Relaxed structures: Hf2Ta2V3C7

The amount of N in Hf2Ta2V3C7 was varied, by putting it in place of one C atom (site 5 of 7) in cells of 42 and 14 atoms. In each cell the atoms and the lattice relaxed.

Hf2Ta2V3C7 (R3m), relaxed in PBEsol:
{"group": "R3m", "cell": {"a": 3.09, "c": 52.567}, "sites": [["C", "3a", 0, 0, 0.0686], ["C", "3a", 0, 0, 0.2132], ["C", "3a", 0, 0, 0.3581], ["C", "3a", 0, 0, 0.4976], ["C", "3a", 0, 0, 0.6427], ["C", "3a", 0, 0, 0.7874], ["C", "3a", 0, 0, 0.9323], ["Hf", "3a", 0, 0, 0.4279], ["Hf", "3a", 0, 0, 0.5733], ["Ta", "3a", 0, 0, 0.0004], ["Ta", "3a", 0, 0, 0.8552], ["V", "3a", 0, 0, 0.1429], ["V", "3a", 0, 0, 0.2872], ["V", "3a", 0, 0, 0.7133]]}

Hf2Ta2V3C7 (R3m), relaxed in HSE06:
{"group": "R3m", "cell": {"a": 3.095, "c": 52.663}, "sites": [["C", "3a", 0, 0, 0.0684], ["C", "3a", 0, 0, 0.2131], ["C", "3a", 0, 0, 0.3581], ["C", "3a", 0, 0, 0.4976], ["C", "3a", 0, 0, 0.6427], ["C", "3a", 0, 0, 0.7875], ["C", "3a", 0, 0, 0.9324], ["Hf", "3a", 0, 0, 0.4279], ["Hf", "3a", 0, 0, 0.5734], ["Ta", "3a", 0, 0, 0.0004], ["Ta", "3a", 0, 0, 0.855], ["V", "3a", 0, 0, 0.143], ["V", "3a", 0, 0, 0.2873], ["V", "3a", 0, 0, 0.7132]]}

N substituting for C (site 5 of 7) in Hf2Ta2V3C7 (R3m), 4.76% N, relaxed in r2SCAN:
42
Lattice="-0.0001 -5.3908 -0.0001 -4.6684 2.6953 0.0002 1.5568 -0.8988 -17.6173" pbc="T T T"
Ta 0.001 -3.594 -17.598
Ta -1.555 -0.899 -17.588
Ta -3.112 1.796 -17.598
C -1.555 -4.491 -16.317
C -3.113 -1.798 -16.317
C 0.001 -1.798 -16.317
V -1.553 -2.697 -15.145
V -3.116 0.002 -15.145
V 0.003 -0.002 -15.145
C 0 -3.594 -13.98
C -1.555 -0.899 -13.98
C -3.112 1.797 -13.98
Hf -3.112 -1.784 -12.622
Hf 0.012 -1.804 -12.62
Hf -1.567 0.891 -12.622
N -3.112 0 -11.332
C -1.556 -2.696 -11.248
C 0.001 0 -11.248
V -0.13 -3.669 -10.048
V -3.112 -3.444 -10.048
V -1.427 -0.973 -10.047
C -1.551 -4.489 -8.933
C -3.112 -1.804 -8.933
C -0.005 -1.794 -8.933
Ta -3.112 0 -7.733
Ta -1.555 -2.696 -7.613
Ta 0.001 -0.001 -7.613
C -3.112 -3.584 -6.354
C -0.009 -3.599 -6.355
C -1.547 -0.904 -6.354
Hf -3.112 -1.793 -4.928
Hf 0.003 -1.799 -4.926
Hf -1.56 0.896 -4.928
C -1.556 -2.696 -3.585
C -3.112 0 -3.593
C 0 0 -3.585
V 0.006 -3.594 -2.437
V -1.564 -0.894 -2.437
V -3.109 1.792 -2.437
C -3.112 -1.796 -1.255
C 0.001 -1.798 -1.253
C -1.557 0.898 -1.255

N substituting for C (site 5 of 7) in Hf2Ta2V3C7 (R3m), 4.76% N, relaxed in PBEsol:
42
Lattice="-0.0001 -5.3545 0 -4.637 2.6772 0 1.5456 -0.8923 -17.5022" pbc="T T T"
Ta 0 -3.569 -17.479
Ta -1.546 -0.892 -17.475
Ta -3.092 1.784 -17.479
C -1.545 -4.461 -16.199
C -3.092 -1.786 -16.199
C 0 -1.785 -16.199
V -1.545 -2.677 -15.048
V -3.093 0.001 -15.043
V 0 -0.001 -15.048
C -0.001 -3.57 -13.895
C -1.545 -0.893 -13.894
C -3.092 1.785 -13.895
Hf -3.091 -1.775 -12.539
Hf 0.008 -1.79 -12.538
Hf -1.554 0.887 -12.539
C -1.546 -2.678 -11.174
N -3.092 0 -11.224
C 0 0 -11.174
V -0.1 -3.627 -9.991
V -3.092 -3.454 -9.991
V -1.446 -0.95 -9.99
C -1.543 -4.46 -8.885
C -3.091 -1.788 -8.886
C -0.003 -1.783 -8.886
Ta -3.092 0 -7.664
Ta -1.545 -2.678 -7.579
Ta 0 0 -7.579
C -3.091 -3.564 -6.312
C -0.005 -3.573 -6.312
C -1.54 -0.896 -6.312
Hf -3.091 -1.782 -4.899
Hf 0.002 -1.786 -4.899
Hf -1.548 0.891 -4.899
C -1.546 -2.677 -3.552
C -3.091 0 -3.558
C 0 0 -3.552
V 0.003 -3.568 -2.418
V -1.549 -0.891 -2.418
V -3.091 1.781 -2.418
C -3.091 -1.785 -1.255
C 0 -1.785 -1.252
C -1.546 0.892 -1.255

N substituting for C (site 5 of 7) in Hf2Ta2V3C7 (R3m), 4.76% N, relaxed in HSE06 (doubtful: the cells may differ in a second way, such as a distortion that only some of them made, so their differences needn't come from the stated change):
42
Lattice="-0.0001 -5.3683 -0.0001 -4.649 2.6841 0.0002 1.5502 -0.895 -17.5366" pbc="T T T"
Ta -1.547 -0.896 -17.42
C -1.549 -4.455 -16.233
C -3.115 -1.8 -16.233
C 0.017 -1.799 -16.233
V 0.052 -5.343 -15.082
V -1.545 -2.742 -15.082
V -3.151 0.03 -15.081
C 0.001 -3.579 -13.93
C -1.548 -0.896 -13.93
C -3.099 1.789 -13.929
Hf -3.097 -1.776 -12.57
Hf 0.011 -1.796 -12.567
Hf -1.56 0.886 -12.57
N -3.097 -0.001 -11.269
C 0 -5.368 -11.188
C -1.55 -2.685 -11.188
V -0.139 -3.66 -10.003
V -3.099 -3.418 -10.003
V -1.413 -0.974 -10.005
C -1.539 -4.467 -8.905
C -3.1 -1.802 -8.905
C -0.012 -1.783 -8.906
Ta -3.099 0 -7.715
Ta -1.55 -2.684 -7.579
Ta 0 0 -7.579
C -3.1 -3.567 -6.329
C -0.01 -3.584 -6.329
C -1.54 -0.9 -6.33
Hf -3.1 -1.785 -4.896
Hf 0.003 -1.791 -4.895
Hf -1.554 0.893 -4.896
C -3.1 0 -3.569
C -1.55 -2.684 -3.547
C 0 0 -3.547
V 0.06 -3.545 -2.417
V -1.613 -0.858 -2.417
V -3.099 1.721 -2.417
C -3.099 -1.773 -1.255
C 0.015 -1.798 -1.252
C -1.564 0.886 -1.255
Ta -1.549 -2.684 -0.021
Ta 0.001 -0.001 -0.021

N substituting for C (site 5 of 7) in Hf2Ta2V3C7 (R3m), 14.3% N, relaxed in r2SCAN:
14
Lattice="-3.1093 0 0 1.5547 -2.6928 0 1.5547 0.8976 17.5592" pbc="T T T"
Ta 0 0 0.037
C -1.555 -0.898 1.309
V 0 -1.795 2.49
C 0 0 3.652
Hf -1.555 -0.898 4.974
N 0 -1.795 6.289
V 0 0 7.573
C -1.555 -0.898 8.632
Ta 0 -1.795 9.902
C 0 0 11.217
Hf 1.555 -0.898 12.629
C 0 -1.795 13.977
V 0 0 15.134
C 1.555 -0.898 16.317

N substituting for C (site 5 of 7) in Hf2Ta2V3C7 (R3m), 14.3% N, relaxed in PBEsol:
14
Lattice="-3.0893 0 0 1.5446 -2.6754 0 1.5446 0.8918 17.4468" pbc="T T T"
Ta 0 0 0.038
C -1.545 -0.892 1.311
V 0 -1.784 2.476
C 0 0 3.618
Hf -1.545 -0.892 4.943
N 0 -1.784 6.263
V 0 0 7.507
C -1.545 -0.892 8.568
Ta 0 -1.784 9.839
C 0 0 11.146
Hf 1.545 -0.892 12.551
C 0 -1.784 13.899
V 0 0 15.04
C 1.545 -0.892 16.205

N substituting for C (site 5 of 7) in Hf2Ta2V3C7 (R3m), 14.3% N, relaxed in HSE06:
14
Lattice="-3.0949 0 0 1.5475 -2.6803 0 1.5475 0.8934 17.4699" pbc="T T T"
Ta 0 0 0.039
C -1.547 -0.893 1.314
V 0 -1.787 2.477
C 0 0 3.619
Hf -1.547 -0.893 4.945
N 0 -1.787 6.271
V 0 0 7.528
C -1.547 -0.893 8.574
Ta 0 -1.787 9.84
C 0 0 11.156
Hf 1.547 -0.893 12.571
C 0 -1.787 13.925
V 0 0 15.066
C 1.547 -0.893 16.228
